Relaxed structures: ScN

In ScN, every Sc atom was replaced by Al or In. Each began in the structure of ScN, and the atoms and the lattice relaxed within its symmetry.

InN (Fm-3m), held on the lattice of ScN, relaxed in r2SCAN+SOC (VASP):
{"group": "Fm-3m", "cell": {"a": 4.508}, "sites": [["In", "4a", 0, 0, 0], ["N", "4b", 0, 0, 0.5]]}

InN (Fm-3m), held on the lattice of ScN, relaxed in LDA (CP2K):
{"group": "Fm-3m", "cell": {"a": 4.431}, "sites": [["In", "4a", 0, 0, 0], ["N", "4b", 0, 0, 0.5]]}
